Relaxed structures: Ni2GaP

The outermost plane of P on both faces of a (010) film of Ni2GaP was replaced by As or Sb. The film has 24 atoms in its cell. They relaxed, at the in-plane lattice that an earlier step gave it.

A (010) film of Ni2GaP, about 8 Å thick (on the ordered crystal's own axes), relaxed in PBEsol:
24
Lattice="5.1752 0.0003 0 -0.0462 6.7875 0 0 0 20.6331" pbc="T T F"
P 3.519 5.936 6.337
Ga 3.676 2.59 7.02
Ni 5.031 0.513 7.298
Ni 5.016 4.603 7.298
Ni 2.571 0.549 7.78
Ni 2.523 4.609 7.782
Ga 1.089 2.572 8.074
P 0.966 5.936 8.535
P 4.166 0.886 9.295
Ga 4.093 4.173 9.581
Ni 2.596 2.277 9.987
Ni 2.587 6.156 10.058
Ni 0.009 2.277 10.647
Ni -0.001 6.156 10.576
Ga 1.506 4.173 11.052
P 1.579 0.885 11.338
P 3.553 5.937 12.098
Ga 3.677 2.572 12.559
Ni 5.158 0.549 12.853
Ni 5.111 4.609 12.851
Ni 2.443 0.513 13.335
Ni 2.429 4.603 13.335
Ga 1.089 2.59 13.613
P 0.931 5.936 14.297

A (010) film of Ni2GaP, about 8 Å thick (on the ordered crystal's own axes), relaxed in r2SCAN:
24
Lattice="5.1752 0.0003 0 -0.0462 6.7875 0 0 0 20.6331" pbc="T T F"
P 3.541 5.948 6.28
Ga 3.688 2.585 6.969
Ni 5.031 0.513 7.298
Ni 5.022 4.604 7.269
Ni 2.574 0.54 7.746
Ni 2.53 4.616 7.71
Ga 1.11 2.572 8.028
P 0.983 5.923 8.514
P 4.138 0.894 9.285
Ga 4.067 4.171 9.548
Ni 2.576 2.28 9.995
Ni 2.573 6.153 10.082
Ni -0.012 2.28 10.638
Ni -0.014 6.152 10.551
Ga 1.479 4.17 11.085
P 1.551 0.894 11.348
P 3.571 5.923 12.119
Ga 3.698 2.572 12.606
Ni 5.161 0.541 12.887
Ni 5.118 4.616 12.923
Ni 2.444 0.513 13.335
Ni 2.434 4.604 13.364
Ga 1.101 2.585 13.664
P 0.954 5.948 14.354

A (010) film of Ni2GaP, about 8 Å thick (on the ordered crystal's own axes), with As for the outermost P, relaxed in PBEsol:
24
Lattice="5.1752 0.0003 0 -0.0462 6.7875 0 0 0 20.9603" pbc="T T F"
As 3.441 5.919 6.316
Ga 3.693 2.586 7.156
Ni 5.027 0.509 7.469
Ni 5.021 4.595 7.484
Ni 2.566 0.579 7.957
Ni 2.527 4.567 8.003
Ga 1.078 2.566 8.225
P 0.982 5.943 8.691
P 4.182 0.907 9.459
Ga 4.122 4.172 9.764
Ni 2.597 2.281 10.107
Ni 2.597 6.174 10.217
Ni 0.01 6.174 10.743
Ni 0.01 2.281 10.853
Ga 1.534 4.171 11.196
P 1.595 0.906 11.501
P 3.57 5.943 12.269
Ga 3.665 2.567 12.735
Ni 5.154 0.579 13.003
Ni 5.114 4.567 12.957
Ni 2.439 0.509 13.491
Ni 2.433 4.595 13.477
Ga 1.106 2.586 13.804
As 0.853 5.919 14.644

A (010) film of Ni2GaP, about 8 Å thick (on the ordered crystal's own axes), with As for the outermost P, relaxed in r2SCAN:
24
Lattice="5.1752 0.0003 0 -0.0462 6.7875 0 0 0 20.9603" pbc="T T F"
As 3.463 5.932 6.268
Ga 3.706 2.58 7.11
Ni 5.026 0.511 7.473
Ni 5.026 4.594 7.458
Ni 2.567 0.573 7.929
Ni 2.535 4.571 7.942
Ga 1.098 2.567 8.168
P 0.994 5.93 8.675
P 4.159 0.918 9.454
Ga 4.101 4.168 9.736
Ni 2.573 2.286 10.102
Ni 2.584 6.17 10.232
Ni -0.003 6.17 10.728
Ni -0.015 2.286 10.858
Ga 1.513 4.167 11.224
P 1.571 0.918 11.506
P 3.582 5.93 12.286
Ga 3.685 2.567 12.792
Ni 5.155 0.573 13.032
Ni 5.123 4.571 13.019
Ni 2.439 0.511 13.487
Ni 2.438 4.594 13.502
Ga 1.119 2.58 13.85
As 0.876 5.932 14.692

A (010) film of Ni2GaP, about 8 Å thick (on the ordered crystal's own axes), with Sb for the outermost P, relaxed in PBEsol:
24
Lattice="5.1752 0.0003 0 -0.0462 6.7875 0 0 0 20.9603" pbc="T T F"
Sb 3.333 5.901 6.082
Ga 3.703 2.589 7.148
Ni 5.038 0.523 7.473
Ni 5.037 4.578 7.5
Ni 2.563 0.613 7.97
Ni 2.523 4.52 8.062
Ga 1.069 2.561 8.229
P 0.996 5.95 8.685
P 4.2 0.916 9.462
Ga 4.153 4.176 9.782
Ni 2.609 2.287 10.086
Ni 2.61 6.187 10.209
Ni 0.022 6.187 10.751
Ni 0.022 2.286 10.874
Ga 1.565 4.176 11.179
P 1.612 0.916 11.499
P 3.584 5.95 12.275
Ga 3.656 2.561 12.731
Ni 5.111 4.52 12.899
Ni 5.151 0.613 12.99
Ni 2.45 0.523 13.488
Ni 2.449 4.578 13.46
Ga 1.115 2.589 13.812
Sb 0.745 5.901 14.878

A (010) film of Ni2GaP, about 8 Å thick (on the ordered crystal's own axes), with Sb for the outermost P, relaxed in r2SCAN:
24
Lattice="5.1752 0.0003 0 -0.0462 6.7875 0 0 0 20.9603" pbc="T T F"
Sb 3.364 5.924 6.023
Ga 3.714 2.582 7.109
Ni 5.037 0.525 7.482
Ni 5.039 4.576 7.475
Ni 2.564 0.603 7.943
Ni 2.533 4.529 7.995
Ga 1.09 2.564 8.166
P 1.005 5.934 8.671
P 4.177 0.925 9.461
Ga 4.131 4.169 9.753
Ni 2.583 2.292 10.077
Ni 2.596 6.178 10.22
Ni 0.009 6.178 10.74
Ni -0.005 2.291 10.884
Ga 1.544 4.169 11.207
P 1.589 0.925 11.499
P 3.592 5.934 12.289
Ga 3.678 2.564 12.795
Ni 5.151 0.603 13.017
Ni 5.121 4.529 12.965
Ni 2.45 0.525 13.479
Ni 2.452 4.576 13.485
Ga 1.127 2.581 13.851
Sb 0.776 5.923 14.937
